Relaxed structures from a DFT study of Al on Ti's site in BaTiO3 (P4mm)

They can include metastable forms and reference structures, such as a clean host or a free molecule. Learned potentials proposed many of the starting structures, and made any amorphous part.

A periodic cell (AlBa12O36Ti11, charge -1), relaxed in r2SCAN:
60
Lattice="-3.972 -7.944 -4.1134 3.972 -7.944 4.1134 -7.944 3.972 4.1134" pbc="T T T"
Ti -5.901 -5.96 -2.153
O -1.984 -11.926 -2
O -3.965 -9.929 -2
O -5.951 -7.944 -1.999
O -1.985 -7.931 -2.026
O -7.948 -5.964 -2.005
O -3.96 -5.957 -2.028
O -1.983 -3.992 -2.024
Ba -3.981 -7.951 -0.025
Ba -7.962 -3.962 -0.023
Ba -3.975 -3.969 -0.029
O -1.989 -13.902 0.113
O -5.956 -9.93 0.145
O -1.975 -9.922 0.108
O -9.928 -5.959 0.116
O -1.985 -5.956 0.072
O -5.95 -5.949 0.106
O -5.954 -1.983 0.111
O -1.985 -1.994 0.12
Ti -1.995 -5.961 1.927
Ti -1.994 -9.934 1.959
Ti -5.972 -5.961 1.958
Ti -9.951 -5.905 1.963
Al -9.936 -1.987 1.962
Ti -6.035 -1.987 1.964
Ti -2.022 -1.988 1.977
O -5.953 -11.93 2.111
O -1.981 -11.911 2.108
O -7.953 -9.93 2.1
Ti -5.969 -9.935 2.057
O -3.946 -9.929 2.102
O 0.008 -9.932 2.109
O -5.95 -7.923 2.108
O -1.979 -7.941 2.105
O 1.988 -7.933 2.112
O -7.929 -5.95 2.106
O -3.961 -5.953 2.097
O -0.01 -5.959 2.097
O -5.95 -3.967 2.115
O -1.981 -3.981 2.108
O -7.964 -1.987 2.083
O -3.952 -1.986 2.111
O -5.959 -0.011 2.115
O -5.959 -9.928 4.144
Ba -7.935 -7.955 4.089
Ba -3.988 -7.952 4.089
Ba 0.002 -7.944 4.088
Ba -7.944 -3.972 4.091
Ba -3.968 -3.964 4.1
Ba -0.009 -3.964 4.088
Ba -7.945 0.008 4.094
Ba -3.973 -0.006 4.096
O -5.953 -5.957 4.225
O -1.984 -5.966 4.227
O -5.97 -1.985 4.211
Ti -5.957 -6.017 6.075
Ti -1.967 -5.96 6.07
Ti -5.967 -1.988 6.071
O -3.969 -5.966 6.224
Ba -3.963 -3.963 8.204

A periodic cell (AlBa12O36Ti11, charge +1), relaxed in r2SCAN:
60
Lattice="-3.972 -7.944 -4.1134 3.972 -7.944 4.1134 -7.944 3.972 4.1134" pbc="T T T"
O -3.524 -5.955 -2.395
Ti -6.148 -5.954 -2.168
O -1.979 -11.918 -2.012
O -3.959 -9.909 -2.018
O -5.911 -7.889 -2.002
O -7.951 -5.938 -2.026
O -1.872 -7.982 -1.891
O -1.88 -3.934 -1.89
Al -1.752 -5.973 -1.768
O -5.952 -9.926 0.027
Ba -3.946 -7.946 -0.036
Ba -3.959 -3.97 -0.015
Ba -7.989 -3.949 0.011
O -2.008 -13.891 0.11
O -5.903 -5.965 0.055
O -1.969 -5.97 0.058
O -9.917 -5.92 0.111
O -5.964 -1.992 0.118
O -1.994 -1.963 0.113
O -2.012 -9.95 0.161
Ti -5.998 -9.935 1.817
Ti -5.963 -5.963 1.931
Ti -2.006 -1.98 1.949
Ti -2.011 -9.938 1.992
Ti -1.986 -5.963 1.977
Ti -9.939 -5.879 1.968
Ti -5.975 -1.981 1.969
O -1.944 -11.96 2.14
O -5.953 -11.88 2.114
O -0.001 -9.954 2.115
O -7.916 -9.929 2.077
O -5.932 -7.993 2.107
O -1.992 -7.951 2.112
O 1.985 -7.917 2.105
O -7.88 -5.983 2.066
O -3.947 -5.98 2.081
O -0.024 -5.958 2.093
O -5.933 -3.988 2.085
O -1.988 -3.966 2.085
O -7.907 -1.991 2.116
O -3.962 -1.966 2.09
O -5.952 0.03 2.097
O -4.008 -9.95 2.154
Ba -7.992 -7.906 4.049
Ba -0.005 -3.97 4.044
Ba -4.015 -7.967 4.105
Ba -0.021 -7.955 4.063
Ba 3.92 -7.971 4.061
Ba -7.889 -4.025 4.139
Ba -4.016 -3.991 4.065
Ba -7.901 0.028 4.144
Ba -4.011 0.01 4.088
O -5.945 -5.998 4.24
O -2.009 -5.952 4.196
O -5.956 -1.984 4.217
O -6.401 -9.925 4.72
Ti -5.985 -6.057 6.104
Ti -2.078 -5.953 6.055
Ti -5.956 -1.999 6.074
O -3.941 -5.932 6.206

A periodic cell (AlBa12O36Ti11, charge +1), relaxed in r2SCAN:
60
Lattice="-3.972 -7.944 -4.1134 3.972 -7.944 4.1134 -7.944 3.972 4.1134" pbc="T T T"
Ti -6.147 -5.992 -2.103
O -1.983 -11.917 -2.005
O -3.948 -9.918 -1.977
O -5.945 -7.924 -1.964
O -2.34 -7.469 -2.021
O -3.453 -6.364 -2.011
O -7.947 -5.951 -2.005
Ba -0.054 -7.904 -0.049
Ba -7.97 -3.974 -0.03
Ba -3.927 -4 -0.021
Ba -0.025 -3.981 -0.027
O -5.961 -9.923 0.142
O -1.965 -9.916 0.061
Ba -4.001 -7.97 0.069
O -5.942 -5.936 0.062
O -5.933 -1.998 0.089
O -1.98 -1.996 0.15
O -1.948 -13.925 0.167
O -9.954 -5.937 0.153
O -1.921 -5.899 0.214
Al -9.69 -1.753 1.76
Ti -1.998 -9.925 1.949
Ti -5.967 -5.94 1.947
Ti -5.971 -1.987 1.928
Ti -9.977 -6.137 2.004
Ti -1.972 -5.923 1.988
O -7.931 -1.968 2.038
Ti -2.004 -1.982 2.002
O -1.867 -11.983 2.117
O -5.963 -11.924 2.118
Ti -6.011 -9.956 2.052
O -3.895 -9.97 2.073
O -7.951 -9.931 2.114
O 0.036 -9.934 2.089
O -1.959 -7.972 2.107
O -5.997 -7.874 2.074
O 1.98 -7.949 2.097
O -8.008 -5.851 2.096
O -3.988 -5.938 2.101
O -5.959 -3.947 2.091
O -3.967 -1.985 2.102
O -5.951 0.005 2.116
O 0.028 -5.958 2.17
O -1.967 -3.955 2.165
Ba -3.945 -7.903 4.002
O -5.865 -9.834 4.05
Ba -7.958 -7.964 4.082
Ba -0.008 -7.973 4.087
Ba 3.941 -7.973 4.081
Ba -3.988 -3.951 4.076
Ba -0.033 -3.969 4.124
Ba -3.99 -0.037 4.104
O -5.979 -5.938 4.202
O -1.991 -5.96 4.253
O -5.987 -1.995 4.255
Ti -6.014 -5.993 6.031
Ti -2.093 -5.973 6.089
Ti -5.99 -2.085 6.089
O -5.951 -7.937 6.159
O -3.973 -5.966 6.203

A periodic cell (AlBa26O78Ti25, charge -1), relaxed in r2SCAN:
130
Lattice="11.9159 3.972 0 0 11.9159 -4.1134 3.972 0 12.3402" pbc="T T T"
Ti 5.947 9.929 -2.161
Ti 9.925 9.928 -2.16
Ti 1.976 9.99 -2.161
Ti 9.91 13.903 -2.163
O 1.986 7.937 -2.01
O 5.956 7.943 -2.008
O 3.976 9.93 -2.01
O 7.944 9.93 -2.009
O 11.911 9.929 -2.011
O 1.983 11.934 -2.032
O 5.956 11.914 -2.008
O 9.929 11.912 -2.008
O 7.953 13.901 -2.011
O 11.918 13.902 -2.01
Ba 3.952 3.956 -0.028
Ba 7.939 3.97 -0.024
Ba 3.963 7.941 -0.032
Ba 7.942 7.941 -0.029
Ba 11.931 7.927 -0.029
Ba 3.96 11.921 -0.04
Ba 7.934 11.922 -0.036
Ba 11.92 11.917 -0.035
O 1.983 1.985 0.051
O 5.957 1.984 0.106
O 1.982 5.958 0.108
O 5.955 5.959 0.106
O 9.924 5.959 0.109
O 1.985 9.937 0.105
O 5.955 9.932 0.11
O 9.924 9.934 0.11
O 9.928 13.903 0.111
Al 1.981 1.986 1.946
Ti 5.89 1.985 1.949
Ti 5.965 5.954 1.948
Ti 9.927 9.928 1.949
Ti 1.984 5.895 1.951
Ti 9.986 5.955 1.951
Ti 1.981 9.913 1.95
Ti 5.95 9.93 1.95
Ti 9.926 13.902 1.951
O 3.953 1.985 2.082
O 1.982 3.954 2.082
O 5.953 3.971 2.105
O 9.928 3.972 2.105
O 3.966 5.958 2.105
O 7.931 5.958 2.102
O 11.929 5.959 2.082
O 5.952 7.949 2.103
O 9.925 7.949 2.106
O 1.983 7.958 2.102
O 3.971 9.936 2.104
O 7.94 9.933 2.104
O 11.911 9.932 2.105
O 5.956 11.919 2.109
O 9.927 11.92 2.106
O 11.914 13.907 2.103
Ba 3.962 3.963 4.072
Ba 7.936 3.969 4.074
Ba 11.919 3.974 4.069
Ba 3.965 7.939 4.075
Ba 7.941 7.939 4.076
Ba 11.918 7.936 4.071
Ba 3.975 11.927 4.085
Ba 7.93 11.925 4.089
Ba 11.916 11.912 4.078
O 1.981 1.986 4.191
O 5.949 1.986 4.23
O 5.952 5.956 4.227
O 9.929 5.956 4.221
O 5.954 9.922 4.218
O 9.927 9.929 4.226
O 13.898 9.924 4.223
O 9.934 13.901 4.218
O 13.9 13.905 4.225
Ti 13.895 5.953 6.037
Ti 5.95 1.986 6.08
Ti 5.949 5.957 6.069
Ti 9.92 5.956 6.064
Ti 5.95 9.931 6.063
Ti 9.922 9.93 6.066
Ti 13.896 9.927 6.069
Ti 9.924 13.901 6.064
Ti 13.897 13.904 6.069
O 3.966 1.988 6.212
O 7.943 1.987 6.218
O 5.955 3.971 6.223
O 9.926 3.975 6.219
O 13.899 3.983 6.211
O 3.969 5.955 6.219
O 7.943 5.956 6.216
O 11.916 5.958 6.207
O 5.955 7.938 6.218
O 9.927 7.941 6.22
O 13.899 7.941 6.212
O 3.971 9.925 6.215
O 7.945 9.924 6.215
O 11.917 9.927 6.219
O 5.956 11.897 6.211
O 9.933 11.913 6.217
O 13.9 11.913 6.217
O 11.92 13.899 6.218
Ba 3.977 3.961 8.203
Ba 7.928 3.963 8.205
Ba 11.914 3.972 8.191
Ba 3.968 7.948 8.202
Ba 7.934 7.946 8.201
Ba 11.912 7.939 8.194
Ba 7.921 11.932 8.199
Ba 11.908 11.917 8.2
O 5.955 5.962 8.329
O 9.929 5.956 8.336
O 13.892 5.958 8.34
O 5.955 9.928 8.332
O 9.93 9.926 8.338
O 13.898 9.925 8.336
O 13.897 13.899 8.334
O 5.953 1.984 8.369
Ti 5.95 5.973 10.176
Ti 9.922 5.954 10.182
Ti 13.896 5.957 10.18
O 3.954 1.985 10.326
Ti 5.95 1.99 10.272
O 7.961 1.983 10.322
O 5.956 3.983 10.326
O 9.932 3.97 10.33
O 13.896 3.97 10.332
O 7.946 5.957 10.327
O 11.911 5.957 10.333
O 13.895 7.945 10.333
Ba 3.983 0.016 12.314

A periodic cell (AlBa26O78Ti25, charge +1), relaxed in r2SCAN:
130
Lattice="11.9159 3.972 0 0 11.9159 -4.1134 3.972 0 12.3402" pbc="T T T"
Ti 5.938 9.928 -2.156
Ti 9.913 9.924 -2.172
Ti 1.987 10.023 -2.113
Ti 9.926 13.885 -2.144
O 1.992 7.886 -1.991
O 5.965 7.929 -2.004
O 4.003 9.897 -1.985
O 7.954 9.929 -2.007
O 11.906 9.923 -2.014
O 5.972 11.915 -1.992
O 9.933 11.93 -2
O 7.961 13.929 -1.989
O 11.928 13.91 -1.986
O 2.087 11.877 -1.887
Ba 7.919 7.95 -0.052
Ba 11.865 7.977 -0.057
Ba 3.93 3.956 -0.008
Ba 7.913 3.954 -0.043
Ba 3.954 7.927 -0.024
Ba 4.017 11.873 0.039
Ba 7.949 11.906 -0.024
Ba 11.925 11.898 -0.022
O 5.949 1.987 0.138
O 1.987 5.924 0.149
O 5.935 5.946 0.125
O 9.906 5.958 0.097
O 1.989 9.904 0.131
O 5.971 9.917 0.133
O 9.922 9.926 0.132
O 9.936 13.901 0.117
O 1.543 1.989 0.612
O 12.369 5.96 1.717
Ti 9.749 5.958 1.94
Ti 5.95 1.983 1.981
Ti 1.951 5.866 1.997
Ti 5.859 5.948 1.963
Ti 1.984 9.864 1.974
Ti 5.96 9.904 1.972
Ti 9.919 9.935 1.968
Ti 9.933 13.904 1.953
O 4.004 1.989 2.133
O 5.964 3.989 2.126
O 9.99 4.027 2.12
O 3.998 5.992 2.129
O 7.953 5.962 2.097
O 5.976 7.945 2.125
O 9.99 7.896 2.12
O 1.986 7.976 2.133
O 3.985 9.931 2.121
O 7.967 9.906 2.127
O 11.926 9.917 2.13
O 5.977 11.913 2.115
O 9.936 11.905 2.115
O 11.906 13.912 2.112
O 2.083 4.017 2.233
Al 2.216 1.983 2.351
Ba 11.932 3.947 4.111
Ba 7.944 3.968 4.103
Ba 3.969 7.952 4.112
Ba 7.939 7.954 4.112
Ba 11.924 7.964 4.117
Ba 3.954 11.896 4.08
Ba 7.95 11.906 4.092
Ba 11.904 11.919 4.1
O 1.994 1.987 4.173
O 5.971 1.985 4.23
Ba 4.01 4.003 4.161
O 5.971 5.971 4.239
O 9.998 5.96 4.173
O 9.928 9.928 4.24
O 13.904 9.959 4.248
O 13.89 13.904 4.233
O 5.964 9.941 4.253
O 9.897 13.9 4.255
Ti 9.94 5.965 6.048
Ti 5.979 1.976 6.069
Ti 13.914 5.936 6.106
Ti 5.96 5.966 6.084
Ti 5.951 9.938 6.093
Ti 9.916 9.941 6.086
Ti 13.892 9.943 6.087
Ti 9.911 13.903 6.091
Ti 13.885 13.897 6.072
O 3.969 1.99 6.209
O 7.951 1.986 6.218
O 5.973 3.977 6.222
O 9.934 3.975 6.209
O 13.903 4.007 6.218
O 3.986 5.97 6.232
O 7.973 5.963 6.197
O 11.924 5.963 6.203
O 9.933 7.938 6.216
O 13.903 7.947 6.218
O 5.969 7.955 6.242
O 3.966 9.925 6.221
O 7.942 9.939 6.235
O 11.915 9.931 6.224
O 9.914 11.915 6.241
O 13.896 11.925 6.24
O 11.897 13.897 6.225
O 5.942 11.944 6.259
Ba 3.957 3.99 8.191
Ba 7.951 3.989 8.195
Ba 11.904 3.966 8.198
Ba 11.905 7.941 8.195
Ba 3.983 7.958 8.217
Ba 7.938 7.954 8.209
Ba 7.92 11.92 8.231
Ba 11.904 11.92 8.209
Ba 15.84 15.849 8.182
O 5.957 1.984 8.271
O 5.969 5.941 8.342
O 9.928 5.949 8.341
O 13.893 5.955 8.31
O 9.919 9.936 8.342
O 13.897 9.938 8.331
O 5.965 9.953 8.374
O 13.89 13.906 8.357
Ti 5.917 1.995 10.065
Ti 13.874 5.95 10.173
Ti 5.949 6 10.188
Ti 9.905 5.955 10.182
O 3.964 1.973 10.308
O 13.887 3.967 10.325
O 7.945 5.929 10.341
O 11.917 5.944 10.327
O 13.89 7.943 10.315
O 7.882 1.974 10.404
O 5.939 3.904 10.367
O 9.912 3.958 10.351

A periodic cell (AlBa26O78Ti25, charge +1), relaxed in r2SCAN:
130
Lattice="11.9159 3.972 0 0 11.9159 -4.1134 3.972 0 12.3402" pbc="T T T"
Ti 1.931 9.748 -2.121
Ti 5.944 9.947 -2.148
Ti 9.915 9.915 -2.147
Ti 9.898 13.884 -2.143
O 1.974 7.952 -2.016
O 5.906 7.972 -2.003
O 7.914 9.934 -1.997
O 11.909 9.926 -1.998
O 3.875 10.052 -1.984
O 5.948 11.929 -1.998
O 9.921 11.915 -1.986
O 7.94 13.905 -1.998
O 11.914 13.911 -1.974
O 2.073 2.071 -0.072
Ba 4.013 4 -0.107
Ba 7.92 3.95 -0.05
Ba 3.961 7.949 -0.026
Ba 7.913 7.944 -0.037
Ba 11.888 7.916 -0.044
Ba 7.919 11.911 -0.015
Ba 11.874 11.893 -0.005
Ba 3.937 11.96 -0.009
O 5.965 1.981 0.104
O 1.975 5.962 0.089
O 5.945 5.963 0.121
O 5.937 9.927 0.115
O 9.92 9.898 0.134
O 1.967 9.956 0.081
O 9.913 13.88 0.136
O 9.942 5.93 0.16
Al 2.222 2.222 1.735
Ti 5.937 1.984 1.939
Ti 1.935 5.944 1.924
O 1.991 3.976 2.048
Ti 9.725 5.91 2.003
Ti 5.847 5.951 1.961
Ti 1.968 9.928 1.958
Ti 5.923 9.922 1.956
Ti 9.906 9.916 1.972
Ti 9.902 13.884 1.98
O 1.604 0.498 2.102
O 3.974 1.993 2.056
O 5.954 3.975 2.11
O 9.929 3.975 2.146
O 12.422 5.566 2.102
O 3.969 5.948 2.099
O 7.931 5.955 2.11
O 10.04 7.846 2.133
O 1.985 7.933 2.085
O 5.946 7.926 2.112
O 3.966 9.914 2.099
O 7.963 9.867 2.11
O 11.929 9.909 2.102
O 5.96 11.883 2.115
O 9.927 11.869 2.113
O 7.949 13.878 2.121
O 11.917 13.875 2.108
O 13.895 15.858 2.139
Ba 7.906 3.933 4.122
Ba 3.96 3.955 4.108
Ba 3.948 7.934 4.09
Ba 7.921 7.94 4.106
Ba 11.951 7.902 4.096
Ba 3.968 11.905 4.104
Ba 7.924 11.901 4.088
Ba 11.915 11.894 4.083
Ba 11.882 3.941 4.181
O 9.95 5.94 4.193
O 5.946 5.951 4.229
O 5.946 9.911 4.23
O 9.932 9.9 4.218
O 13.895 9.905 4.234
O 9.945 13.879 4.203
O 13.893 13.882 4.221
O 5.935 1.976 4.262
O 2.024 2.025 4.364
Ti 9.913 13.876 6.045
Ti 5.929 1.974 6.122
Ti 5.937 5.944 6.078
Ti 9.92 5.95 6.071
Ti 13.893 5.957 6.135
Ti 5.938 9.904 6.068
Ti 9.925 9.91 6.054
Ti 13.89 9.907 6.075
Ti 13.879 13.882 6.059
O 5.955 3.967 6.229
O 9.92 3.959 6.227
O 3.967 5.952 6.222
O 7.945 5.953 6.205
O 11.888 5.953 6.246
O 5.95 7.939 6.228
O 9.919 7.932 6.211
O 3.966 9.918 6.215
O 7.936 9.917 6.214
O 11.902 9.914 6.218
O 5.954 11.906 6.215
O 9.924 11.903 6.212
O 13.891 11.909 6.224
O 11.92 13.892 6.215
O 3.985 1.971 6.284
O 13.893 7.959 6.279
Ba 7.934 3.95 8.191
Ba 3.966 3.951 8.214
Ba 11.903 3.96 8.209
Ba 3.939 7.924 8.184
Ba 7.937 7.934 8.185
Ba 11.897 7.946 8.212
Ba 7.935 11.895 8.174
Ba 11.904 11.906 8.196
Ba 15.86 15.862 8.179
O 5.962 1.974 8.35
O 5.945 5.964 8.328
O 9.918 5.967 8.333
O 13.879 5.953 8.368
O 9.903 9.932 8.357
O 13.884 9.932 8.363
O 5.929 9.955 8.379
O 13.891 13.896 8.359
Ti 5.943 5.861 10.167
Ti 13.893 5.941 10.196
Ti 9.921 5.957 10.167
Ti 5.955 1.933 10.256
O 3.956 1.984 10.333
O 7.978 1.98 10.287
O 5.953 4.002 10.287
O 9.932 3.978 10.31
O 13.879 3.968 10.333
O 7.928 5.971 10.323
O 11.891 5.976 10.347
O 13.883 7.946 10.352

A periodic cell (AlBa12O36Ti11, charge +1), relaxed in HSE06:
60
Lattice="-3.972 -7.944 -4.1134 3.972 -7.944 4.1134 -7.944 3.972 4.1134" pbc="T T T"
O -3.485 -5.958 -2.419
Ti -6.189 -5.954 -2.182
O -1.977 -11.924 -2.004
O -3.953 -9.902 -2.008
O -5.915 -7.879 -1.99
O -7.962 -5.938 -2.015
O -1.856 -8.016 -1.872
O -1.866 -3.905 -1.867
Al -1.732 -5.98 -1.761
O -5.953 -9.931 0.043
Ba -3.953 -7.962 -0.042
Ba -7.983 -3.953 0.002
Ba -3.976 -3.948 -0.023
O -2.028 -13.887 0.134
O -5.902 -5.97 0.076
O -1.967 -5.968 0.058
O -9.915 -5.909 0.142
O -5.965 -1.982 0.142
O -1.991 -1.947 0.144
O -2.009 -9.968 0.185
Ti -6.003 -9.94 1.805
Ti -5.976 -5.967 1.897
Ti -1.994 -5.969 1.943
Ti -9.955 -5.888 1.949
Ti -5.97 -1.98 1.941
Ti -2.022 -1.978 1.935
Ti -2.029 -9.949 1.966
O -5.95 -11.874 2.115
O 0.003 -9.955 2.124
O -7.91 -9.923 2.07
O -5.922 -7.999 2.103
O -1.988 -7.952 2.104
O 1.985 -7.899 2.112
O -7.859 -5.994 2.077
O -3.931 -5.977 2.069
O -0.035 -5.956 2.086
O -5.925 -3.991 2.09
O -1.989 -3.97 2.072
O -7.89 -1.992 2.128
O -3.954 -1.962 2.102
O -5.956 0.03 2.102
O -1.946 -11.969 2.155
O -3.994 -9.954 2.164
Ba -0.027 -7.951 4.039
Ba -7.992 -7.924 4.041
Ba -4.018 -3.999 4.048
Ba -0.011 -3.973 4.017
Ba -4.013 -7.948 4.073
Ba 3.913 -7.948 4.053
Ba -7.874 -4.043 4.139
Ba -4.023 0.015 4.086
O -2.014 -5.949 4.22
O -5.954 -1.984 4.238
Ba -7.884 0.047 4.15
O -5.939 -6.004 4.272
O -6.403 -9.928 4.737
Ti -2.098 -5.952 6.029
Ti -5.966 -2.005 6.046
Ti -5.998 -6.061 6.087
O -3.933 -5.92 6.222

A periodic cell (AlBa12O36Ti11, charge -1), relaxed in HSE06:
60
Lattice="-3.972 -7.944 -4.1134 3.972 -7.944 4.1134 -7.944 3.972 4.1134" pbc="T T T"
Ti -5.907 -5.959 -2.17
O -1.981 -11.93 -1.996
O -3.952 -9.928 -1.99
O -5.948 -7.941 -1.99
O -1.984 -7.939 -2.021
O -7.955 -5.965 -1.997
O -3.969 -5.958 -2.024
O -1.984 -3.977 -2.021
Ba -3.977 -7.947 -0.045
Ba -7.976 -3.956 -0.037
Ba -3.971 -3.976 -0.048
O -1.987 -13.901 0.144
O -1.973 -9.924 0.135
O -9.931 -5.958 0.145
O -1.987 -5.958 0.109
O -5.951 -5.949 0.134
O -5.957 -1.984 0.142
O -1.986 -1.993 0.149
O -5.95 -9.931 0.172
Ti -1.998 -9.935 1.936
Ti -5.977 -5.959 1.935
Ti -2.001 -5.962 1.913
Ti -9.955 -5.908 1.945
Al -9.94 -1.986 1.919
Ti -6.036 -1.988 1.945
Ti -5.974 -9.935 2.024
Ti -2.025 -1.987 1.954
O -5.956 -11.929 2.112
O -1.978 -11.91 2.116
O -7.946 -9.929 2.1
O -3.94 -9.93 2.106
O 0.011 -9.932 2.118
O -5.948 -7.92 2.108
O -1.977 -7.94 2.106
O 1.987 -7.924 2.117
O -7.921 -5.952 2.111
O -3.956 -5.953 2.103
O -0.007 -5.958 2.103
O -5.952 -3.964 2.122
O -1.976 -3.979 2.115
O -7.949 -1.989 2.085
O -3.937 -1.986 2.122
O -5.958 -0.012 2.124
O -5.958 -9.929 4.148
Ba -7.929 -7.965 4.075
Ba -3.998 -7.962 4.077
Ba 0.002 -7.945 4.073
Ba -7.954 -3.97 4.069
Ba -3.97 -3.968 4.086
Ba -0.004 -3.965 4.076
Ba -7.957 0.003 4.071
Ba -3.975 -0.006 4.083
O -5.968 -1.986 4.24
O -5.953 -5.957 4.253
O -1.982 -5.965 4.259
Ti -5.972 -1.987 6.049
Ti -5.96 -6.011 6.055
Ti -1.972 -5.962 6.053
O -3.97 -5.966 6.231
Ba -3.963 -3.956 8.191

A periodic cell (AlBa12O36Ti11, net moment 1 μB), relaxed in HSE06:
60
Lattice="-3.972 -7.944 -4.1134 3.972 -7.944 4.1134 -7.944 3.972 4.1134" pbc="T T T"
Ti -5.891 -5.964 -2.166
O -1.975 -11.911 -2.01
O -3.933 -9.923 -2.009
O -5.959 -7.948 -2.011
O -1.983 -7.894 -2.034
O -4.009 -5.957 -1.958
O -7.969 -5.948 -1.998
O -1.984 -4.018 -2.039
Al -2 -5.959 -1.945
Ba -3.99 -7.953 -0.049
O -1.988 -5.957 0.027
Ba -7.944 -3.971 -0.034
Ba -4.009 -3.954 -0.043
O -1.976 -13.901 0.143
O -5.952 -9.939 0.105
O -1.984 -9.922 0.136
O -9.926 -5.945 0.137
O -1.984 -1.995 0.122
O -5.973 -5.969 0.152
O -5.973 -1.979 0.153
Ti -5.975 -9.935 1.887
Ti -2.007 -9.936 1.935
Ti -5.999 -5.955 1.949
Ti -2.008 -5.958 1.883
Ti -9.975 -5.92 1.934
Ti -2.05 -1.986 1.927
Ti -6.054 -1.983 1.96
O -5.954 -11.879 2.142
O -1.994 -11.9 2.113
O -7.922 -9.927 2.104
O -3.962 -9.923 2.107
O 0.009 -9.939 2.105
O -5.942 -7.971 2.144
O -1.975 -7.925 2.089
O 1.991 -7.935 2.101
O -7.913 -5.958 2.12
O -3.93 -5.967 2.083
O 0.004 -5.957 2.073
O -5.939 -3.984 2.117
O -1.97 -3.991 2.08
O -3.924 -1.995 2.107
O -5.948 0.01 2.115
O -7.907 -1.989 2.159
Ba 0.01 -3.99 4.049
Ba -7.962 -7.949 4.074
Ba -3.956 -7.938 4.078
Ba -0.007 -7.94 4.052
Ba -7.935 -3.992 4.084
Ba -3.979 -3.993 4.065
Ba -7.937 0.021 4.073
Ba -3.988 0.011 4.063
O -5.947 -5.971 4.246
O -1.984 -5.946 4.248
O -5.934 -1.986 4.24
O -5.957 -9.93 4.357
Ti -5.955 -6.006 6.048
Ti -5.967 -1.992 6.039
Ti -1.954 -5.965 6.052
O -3.977 -5.961 6.223
Ba -3.991 -3.974 8.178

A periodic cell (AlBa12O36Ti11, charge +1), relaxed in DD-RSH-CAM:
60
Lattice="-3.972 -7.944 -4.1134 3.972 -7.944 4.1134 -7.944 3.972 4.1134" pbc="T T T"
O -3.458 -5.958 -2.405
Ti -6.215 -5.953 -2.174
O -1.976 -11.929 -2
O -3.948 -9.906 -2.004
O -5.932 -7.872 -1.989
O -7.982 -5.939 -2.019
O -1.849 -8.034 -1.865
O -1.863 -3.887 -1.865
Al -1.719 -5.984 -1.762
Ba -3.95 -7.956 -0.053
O -5.955 -9.931 0.034
Ba -3.965 -3.954 -0.027
Ba -7.999 -3.948 0.002
O -5.914 -5.967 0.077
O -1.954 -5.972 0.055
O -2.035 -13.884 0.156
O -2.005 -9.973 0.197
O -9.913 -5.912 0.154
O -5.969 -1.984 0.154
O -1.991 -1.94 0.156
Ti -6.004 -9.94 1.789
Ti -5.977 -5.966 1.886
Ti -1.997 -5.969 1.928
Ti -5.97 -1.979 1.945
Ti -2.019 -1.977 1.937
Ti -2.021 -9.951 1.966
Ti -9.953 -5.894 1.953
O -5.958 -11.871 2.098
O -3.991 -9.952 2.145
O 0.008 -9.953 2.133
O -7.907 -9.923 2.07
O -5.924 -7.999 2.089
O -1.988 -7.952 2.098
O 1.988 -7.886 2.118
O -7.85 -6.003 2.072
O -3.929 -5.974 2.063
O -0.038 -5.955 2.085
O -5.924 -3.995 2.082
O -1.988 -3.97 2.069
O -7.883 -1.993 2.137
O -3.954 -1.964 2.089
O -5.959 0.027 2.094
O -1.96 -11.973 2.157
Ba -0.028 -7.949 4.03
Ba -4.025 -3.995 4.04
Ba -0.012 -3.971 4.008
Ba -7.988 -7.933 4.051
Ba -4.015 -7.949 4.069
Ba 3.918 -7.939 4.067
Ba -7.871 -4.051 4.135
Ba -4.032 0.005 4.083
Ba -7.887 0.053 4.145
O -2.022 -5.95 4.218
O -5.956 -1.986 4.248
O -5.936 -6.005 4.29
O -6.386 -9.928 4.76
Ti -2.101 -5.954 6.019
Ti -5.969 -2.003 6.044
Ti -5.99 -6.054 6.097
O -3.93 -5.911 6.221

A periodic cell (AlBa12O36Ti11, charge -1), relaxed in DD-RSH-CAM:
60
Lattice="-3.972 -7.944 -4.1134 3.972 -7.944 4.1134 -7.944 3.972 4.1134" pbc="T T T"
Ti -5.904 -5.96 -2.174
O -1.982 -11.93 -2.002
O -3.952 -9.929 -1.992
O -5.947 -7.941 -1.991
O -1.983 -7.94 -2.028
O -7.951 -5.965 -1.998
O -3.968 -5.957 -2.026
O -1.984 -3.978 -2.027
Ba -3.967 -3.974 -0.052
Ba -3.975 -7.947 -0.049
Ba -7.97 -3.96 -0.045
O -1.974 -9.924 0.144
O -9.932 -5.962 0.15
O -1.986 -5.957 0.138
O -5.948 -5.948 0.143
O -1.99 -13.902 0.153
O -5.95 -9.93 0.193
O -5.952 -1.984 0.152
O -1.984 -1.993 0.161
Ti -1.997 -9.934 1.935
Ti -5.98 -5.959 1.935
Ti -2.001 -5.96 1.923
Ti -9.962 -5.909 1.938
Al -9.942 -1.988 1.905
Ti -6.039 -1.987 1.942
Ti -5.975 -9.935 2.032
Ti -2.031 -1.987 1.956
O -5.956 -11.929 2.112
O -1.978 -11.911 2.112
O -7.945 -9.928 2.098
O -3.935 -9.931 2.107
O 0.014 -9.932 2.115
O -5.95 -7.918 2.107
O -1.977 -7.94 2.11
O 1.989 -7.926 2.113
O -7.922 -5.952 2.104
O -3.956 -5.952 2.106
O -0.003 -5.96 2.106
O -5.952 -3.963 2.117
O -1.976 -3.975 2.12
O -7.947 -1.989 2.081
O -3.936 -1.986 2.121
O -5.959 -0.013 2.12
Ba -7.936 -7.96 4.066
Ba -3.995 -7.956 4.071
Ba 0.004 -7.946 4.069
Ba -7.955 -3.969 4.064
Ba -3.972 -3.966 4.08
Ba -0.008 -3.968 4.07
Ba -7.96 0 4.066
Ba -3.976 -0.009 4.075
O -5.958 -9.928 4.16
O -5.971 -1.987 4.247
O -5.954 -5.954 4.261
O -1.983 -5.967 4.269
Ti -5.974 -1.987 6.046
Ti -5.958 -6.011 6.051
Ti -1.967 -5.962 6.052
O -3.969 -5.965 6.228
Ba -3.969 -3.958 8.183
